Relaxed structures: CO2

In CO2, every O atom was replaced by S, Se or Te. Each began in the structure of CO2, and the atoms and the lattice relaxed within its symmetry.

CO2 (P42/mnm), relaxed in rVV10 (our DFT code):
{"group": "P4_2/mnm", "cell": {"a": 4.25, "c": 4.637}, "sites": [["C", "2a", 0, 0, 0], ["O", "4f", 0.195, 0.195, 0]]}

CO2 (P42/mnm), relaxed in optB88-vdW (VASP):
{"group": "P4_2/mnm", "cell": {"a": 4.201, "c": 4.659}, "sites": [["C", "2a", 0, 0, 0], ["O", "4f", 0.1975, 0.1975, 0]]}

CO2 (P42/mnm), relaxed in HSE06+D3(BJ) (VASP):
{"group": "P4_2/mnm", "cell": {"a": 4.364, "c": 4.663}, "sites": [["C", "2a", 0, 0, 0], ["O", "4f", 0.1883, 0.1883, 0]]}

CS2 (P42/mnm), relaxed in r2SCAN+D3(BJ) (our DFT code):
{"group": "P4_2/mnm", "cell": {"a": 5.274, "c": 5.809}, "sites": [["C", "2a", 0, 0, 0], ["S", "4f", 0.2079, 0.2079, 0]]}

CS2 (P42/mnm), relaxed in optB88-vdW (VASP):
{"group": "P4_2/mnm", "cell": {"a": 5.168, "c": 5.838}, "sites": [["C", "2a", 0, 0, 0], ["S", "4f", 0.2128, 0.2128, 0]]}

CS2 (P42/mnm), relaxed in HSE06+D3(BJ) (VASP):
{"group": "P4_2/mnm", "cell": {"a": 5.193, "c": 5.862}, "sites": [["C", "2a", 0, 0, 0], ["S", "4f", 0.2097, 0.2097, 0]]}

CSe2 (P42/mnm), relaxed in r2SCAN+D3(BJ) (our DFT code):
{"group": "P4_2/mnm", "cell": {"a": 5.621, "c": 5.839}, "sites": [["C", "2a", 0, 0, 0], ["Se", "4f", 0.2126, 0.2126, 0]]}

CSe2 (P42/mnm), relaxed in rVV10 (our DFT code):
{"group": "P4_2/mnm", "cell": {"a": 5.518, "c": 5.791}, "sites": [["C", "2a", 0, 0, 0], ["Se", "4f", 0.2194, 0.2194, 0]]}

CSe2 (P42/mnm), relaxed in HSE06+D3(BJ) (VASP):
{"group": "P4_2/mnm", "cell": {"a": 5.435, "c": 5.942}, "sites": [["C", "2a", 0, 0, 0], ["Se", "4f", 0.2191, 0.2191, 0]]}

CTe2 (P42/mnm), unstable to distortion according to a learned potential, relaxed in optB88-vdW (VASP):
{"group": "P4_2/mnm", "cell": {"a": 6.856, "c": 4.588}, "sites": [["C", "2a", 0, 0, 0], ["Te", "4f", 0.1987, 0.1987, 0]]}

CTe2 (P42/mnm), unstable to distortion according to a learned potential, relaxed in HSE06+D3(BJ) (VASP):
{"group": "P4_2/mnm", "cell": {"a": 6.668, "c": 4.46}, "sites": [["C", "2a", 0, 0, 0], ["Te", "4f", 0.201, 0.201, 0]]}
